Computed properties of LaCo2PtAl2 (Cccm)

LaCo2PtAl2 was modelled from LaPt3Al2 (P6/mmm) by replacing 66.7% of the Pt by Co in an ordered pattern.

Method
Structure relaxed by PBEsol in our DFT code. Relaxed separately: the hybrid HSE06 (our DFT code) and the machine-learned potential PET-OMat-S.

Computing times, on virtual CPUs of a shared AMD EPYC server
Method | k-points | One run
PBEsol (our DFT code) | 7×7×4 | 61 s on 1 CPU
r2SCAN (our DFT code) | 7×7×4 | 74 s on 1 CPU
OFR2 (VASP) | 7×7×4 | not given
HSE06 (our DFT code) | 7×7×4 | 94 s on 8 CPUs
PET-OMat-S | n/a | under 1 s on 1 CPU
PBEsol+DMFT (w2dynamics) | 8×8×4 | not given
One run is the wall time to compute the 12-atom cell from scratch, at fixed geometry with those k-points, plus any analysis of its bands, orbitals and charges, which differs between methods. DMFT's k-points and times are for primitive cells, which can have fewer atoms, and one run covers its bands and all the iterations of its loop.

The properties listed below are for a state with no moment on Co. HSE06 tends to make a metal's bands too wide and its moments too large, so a GGA is often nearer to measurement. The density of states is a broadened average over interpolated bands, and can be 20% or more from the value at the Fermi level itself.

Properties
Property | PBEsol | HSE06 | PET-OMat-S
Formation energy (eV/atom) | −0.602 | −0.489 | −0.626
Volume per atom (Å³) | 15.95 | 16.15 | 16.56
Bulk modulus (GPa) | 142 | 139 | 126
Density of states within 0.4 eV of E_F (states/eV per atom) | 0.84 | 0.40 | n/a
Shear modulus (GPa) | 77 | 80 | 67
Debye temperature from elasticity (K) | 390 | 397 | 366

It has no band gap in PBEsol, and the states at the Fermi level are mainly Co d. It has none in HSE06 either. WC in the program GPAW has no result, as it didn't converge within the allowed steps. Dynamical mean-field theory (PBEsol+DMFT in w2dynamics; U = 7.3 eV and J = 0.88 eV on Co d; no 4f states) describes the paramagnet at 600 K. Such results depend on U and J. The paramagnet is a Fermi liquid. It has a mass enhancement of 1.4 and no large unscreened d moment.

Stability
At 0 K, PBEsol finds no imaginary vibration at the zone centre, though PET-OMat-S finds a vibration that is very soft or unstable.

Structure
data_LaCo2PtAl2
_symmetry_space_group_name_H-M 'Cccm'
_symmetry_Int_Tables_number 66
_cell_length_a 5.444
_cell_length_b 9.258
_cell_length_c 7.597
_cell_angle_alpha 90
_cell_angle_beta 90
_cell_angle_gamma 90
loop_
_atom_site_label
_atom_site_fract_x
_atom_site_fract_y
_atom_site_fract_z
Al1 0 0.3411 0.25
La1 0 0 0.25
Co1 0 0.5 0
Co2 0.25 0.25 0
Pt1 0.25 0.75 0